Relaxed structures: Hf3ZrS8

Biaxial strain was applied to Hf3ZrS8 in the (100) plane. Positive strain is tensile. Indices refer to the conventional cell of the ordered crystal (C2/m). On the hexagonal axes of the simpler crystal in which Zr and Hf aren't told apart, (100) is of the type {0001}. The atoms and the rest of the lattice relaxed, so that the only stress is the imposed one.

Hf3ZrS8 (C2/m), -1.5% biaxial strain in the (100) plane, relaxed in PBE+D3(BJ) (VASP):
{"group": "C2/m", "cell": {"a": 23.905, "b": 3.557, "c": 6.152, "beta": 104.89}, "sites": [["Hf", "2d", 0, 0.5, 0.5], ["Hf", "4i", 0.25, 0, 0.25], ["S", "4i", 0.0642, 0, 0.4], ["S", "4i", 0.0645, 0.5, 0.8952], ["S", "4i", 0.1862, 0.5, 0.3529], ["S", "4i", 0.1862, 0, 0.8529], ["Zr", "2a", 0, 0, 0]]}

Hf3ZrS8 (C2/m), +1.5% biaxial strain in the (100) plane, relaxed in PBE+D3(BJ) (VASP):
{"group": "C2/m", "cell": {"a": 23.697, "b": 3.665, "c": 6.339, "beta": 105.48}, "sites": [["Hf", "2d", 0, 0.5, 0.5], ["Hf", "4i", 0.25, 0, 0.25], ["S", "4i", 0.0628, 0, 0.3987], ["S", "4i", 0.063, 0.5, 0.8936], ["S", "4i", 0.1876, 0.5, 0.3543], ["S", "4i", 0.1877, 0, 0.8543], ["Zr", "2a", 0, 0, 0]]}

Hf3ZrS8 (C2/m), +3% biaxial strain in the (100) plane, relaxed in PBE+D3(BJ) (VASP):
{"group": "C2/m", "cell": {"a": 23.573, "b": 3.719, "c": 6.433, "beta": 105.81}, "sites": [["Hf", "2d", 0, 0.5, 0.5], ["Hf", "4i", 0.25, 0, 0.25], ["S", "4i", 0.0621, 0, 0.3981], ["S", "4i", 0.0623, 0.5, 0.8928], ["S", "4i", 0.1883, 0.5, 0.355], ["S", "4i", 0.1884, 0, 0.8551], ["Zr", "2a", 0, 0, 0]]}

Hf3ZrS8 (C2/m), +3% biaxial strain in the (100) plane, other dimensions held, relaxed in PBE+D3(BJ) (VASP):
{"group": "C2/m", "cell": {"a": 23.872, "b": 3.719, "c": 6.433, "beta": 105.61}, "sites": [["Hf", "2d", 0, 0.5, 0.5], ["Hf", "4i", 0.25, 0, 0.25], ["S", "4i", 0.0614, 0, 0.3974], ["S", "4i", 0.0616, 0.5, 0.8921], ["S", "4i", 0.189, 0.5, 0.3557], ["S", "4i", 0.1891, 0, 0.8557], ["Zr", "2a", 0, 0, 0]]}
